SnGe3S2Se2 (Imm2)

The starting structure is that of GeSe (Fm-3m), with 1/2 of the Se replaced by S and 1/4 of the Ge replaced by Sn in one ordered arrangement.

Method
PBE: plane-wave DFT (VASP), gave the structure
HSE03: hybrid DFT (VASP), at the PBE geometry
MACE-MPA-0: machine-learned potential, relaxed for itself

Computing times, on virtual CPUs of a shared server
Method | k-points | One run
PBE (VASP) | 6×6×6 | 4.2 min on 2 CPUs
LAK (VASP) | 6×6×6 | 3.3 min on 4 CPUs
HSE03 (VASP) | 4×4×4 | 14 min on 8 CPUs
MACE-MPA-0 | n/a | under 1 s on 1 CPU
One run is the wall time to compute the 8-atom cell from scratch, at fixed geometry with those k-points, plus any analysis of its bands, orbitals and charges, which differs between methods.

A machine-learned potential finds that this structure, once disturbed, distorts and gains at least 23 meV per atom. The HSE03 k-mesh misses a band edge, which was reached by a step of 0.49 eV along the PBE bands. The formation energy's elemental references include the S8 molecule. In PBE, the conduction edge lies off the points of symmetry and was only roughly located, which at times puts the electron mass 10% or more off. In PBE, the valence edge lies off the points of symmetry and was only roughly located, which at times puts the hole mass 10% or more off.

Structure
The crystal is orthorhombic (Imm2). Its primitive cell in POSCAR format:
SnGe3S2Se2
1.0
-2.8689 2.8458 5.8953
2.8689 -2.8458 5.8953
2.8689 2.8458 -5.8953
S Ge Se Sn
2 3 2 1
Direct
0.2707 0.2707 0
0.4815 0.9815 0.5
0.9822 0.9822 0
0.4753 0.4753 0
0.2758 0.7758 0.5
0.7643 0.7643 0
0.996 0.496 0.5
0.7543 0.2543 0.5

Properties
Band gap (eV): PBE gives 0.47, HSE03 gives 0.73
Formation energy (eV/atom): PBE gives −0.242, MACE-MPA-0 gives −0.259
Volume per atom (Å³): PBE gives 24.07, MACE-MPA-0 gives 25.45
Harmonic-mean electron mass (m_e): PBE gives 0.183
Harmonic-mean hole mass (m_e): PBE gives 0.14
Highest TO phonon at Γ (cm⁻¹): MACE-MPA-0 gives 275

In PBE the gap is direct.

Stability
The polar vibrations of monochalcogenides of Ge, Sn or Pb are sensitive to the pseudopotential, the basis and, with a narrow gap or none, the k-mesh. Under one functional, two programs can differ on them by tens of cm⁻¹, and even on whether the cell is stable, so a difference between methods needn't come from the functional. At 0 K, local-orbital PBE in the program CP2K finds it unstable, with imaginary vibration at the zone centre (down to 128i cm⁻¹).